Tetragonal Na2RuO2Cl4 from first principles

This crystal was built from Cs2RuO2Cl4 (I4/mmm) by replacing Cs by Na.

Structure relaxed by r2SCAN in our DFT code. Also run on that structure: G0W0@r2SCAN (VASP). Relaxed separately: PBEsol (our DFT code).

Computing times, on virtual CPUs of a shared AMD EPYC server
Method | k-points | One run
r2SCAN (our DFT code) | 5×5×5 | 33 s on 1 CPU
PBEsol (our DFT code) | 5×5×5 | 22 s on 1 CPU
r2SCAN+D3(BJ) (our DFT code) | 5×5×5 | 15 s on 1 CPU
TASK (VASP) | 5×5×5 | not given
HSE06 (our DFT code) | 3×3×3 | 36 s on 1 CPU
DD-RSH-CAM (our DFT code) | 3×3×3 | 60 s on 1 CPU
G0W0@r2SCAN (VASP) | 2×2×2 | not given
evGW@r2SCAN (VASP) | 2×2×2 | not given
PBEsol+DMFT (w2dynamics) | 6×6×6 | not given
One run is the wall time to compute the 9-atom cell from scratch, at fixed geometry with those k-points, plus any analysis of its bands, orbitals and charges, which differs between methods. One run of DD-RSH-CAM (our DFT code) leaves out the run for its permittivity. DMFT's k-points and times are for primitive cells, which can have fewer atoms, and one run covers its bands and all the iterations of its loop.

A machine-learned potential finds that this structure, once disturbed, distorts and gains at least 22 meV per atom. The G0W0@r2SCAN gap is rough, as its basis and k-mesh aren't fully converged.

{"space_group": "I4/mmm (No. 139)", "abc_angstrom": [6.905, 6.905, 7.561], "angles": [90, 90, 90], "sites": [["O", "4e", 0, 0, 0.2264], ["Cl", "8h", 0.2454, 0.2454, 0], ["Ru", "2a", 0, 0, 0], ["Na", "4d", 0, 0.5, 0.25]]}

Property | r2SCAN | G0W0@r2SCAN | PBEsol
Band gap (eV) | 1.85 | 3.90 | 1.45
Formation energy (eV/atom) | −1.258 | n/a | −1.133
Volume per atom (Å³) | 20.03 | n/a | 19.64
Bulk modulus (GPa) | n/a | n/a | 19
Long-wavelength refractive index | 1.88 | n/a | 1.98
Shear modulus (GPa) | n/a | n/a | 10

In r2SCAN the valence edge is mainly Ru d and Cl p; the conduction edge is mainly Ru d and O p. evGW@r2SCAN tends to overestimate gaps. The self-consistent evGW@r2SCAN in the program VASP gives a band gap of 4.83 eV. Local-orbital LDA in the program SIESTA disagrees on the volume per atom, giving 17.62 Å³. LDA in the program GPAW disagrees on the volume per atom, giving 17.82 Å³. Dynamical mean-field theory (PBEsol+DMFT in w2dynamics; U = 4.8 eV and J = 0.62 eV on Ru d; a static U of 4 eV on Cl p and 8 eV on O p) describes the paramagnet at 600 K. Such results depend on U and J, and a gap is typically 0.6 eV off. The paramagnet is an insulator, whose states are 63% Ru d just below the gap and 42% just above. It has a gap of about 1.4 eV and no large unscreened d moment.

At 0 K, r2SCAN finds it unstable, with imaginary vibration at the zone centre (down to 113i cm⁻¹).